Relaxed structures: PbCdSnTe4

A uniaxial stress strained PbCdSnTe4 along [0001]. Positive strain is tensile. The atoms and the rest of the lattice relaxed, so that the only stress is the imposed one.

PbCdSnTe4 (R3m), -1.5% uniaxial strain along [0001], relaxed in rev-vdW-DF2 (VASP):
{"group": "R3m", "cell": {"a": 4.449, "c": 38.418}, "sites": [["Cd", "3a", 0, 0, 0.5687], ["Pb", "3a", 0, 0, 0.9979], ["Sn", "3a", 0, 0, 0.4317], ["Te", "3a", 0, 0, 0.1398], ["Te", "3a", 0, 0, 0.2815], ["Te", "3a", 0, 0, 0.7153], ["Te", "3a", 0, 0, 0.8651]]}

PbCdSnTe4 (R3m), -3% uniaxial strain along [0001], relaxed in rev-vdW-DF2 (VASP):
{"group": "R3m", "cell": {"a": 4.476, "c": 37.833}, "sites": [["Cd", "3a", 0, 0, 0.5685], ["Pb", "3a", 0, 0, 0.998], ["Sn", "3a", 0, 0, 0.4318], ["Te", "3a", 0, 0, 0.1398], ["Te", "3a", 0, 0, 0.2815], ["Te", "3a", 0, 0, 0.7153], ["Te", "3a", 0, 0, 0.8651]]}

PbCdSnTe4 (R3m), -4.5% uniaxial strain along [0001], relaxed in rev-vdW-DF2 (VASP):
{"group": "R3m", "cell": {"a": 4.504, "c": 37.248}, "sites": [["Cd", "3a", 0, 0, 0.5683], ["Pb", "3a", 0, 0, 0.998], ["Sn", "3a", 0, 0, 0.432], ["Te", "3a", 0, 0, 0.1399], ["Te", "3a", 0, 0, 0.2815], ["Te", "3a", 0, 0, 0.7154], ["Te", "3a", 0, 0, 0.865]]}

PbCdSnTe4 (R3m), -4.5% uniaxial strain along [0001], other dimensions held, relaxed in rev-vdW-DF2 (VASP):
{"group": "R3m", "cell": {"a": 4.422, "c": 37.248}, "sites": [["Cd", "3a", 0, 0, 0.4313], ["Pb", "3a", 0, 0, 0.002], ["Sn", "3a", 0, 0, 0.5682], ["Te", "3a", 0, 0, 0.1354], ["Te", "3a", 0, 0, 0.2846], ["Te", "3a", 0, 0, 0.7187], ["Te", "3a", 0, 0, 0.8598]]}
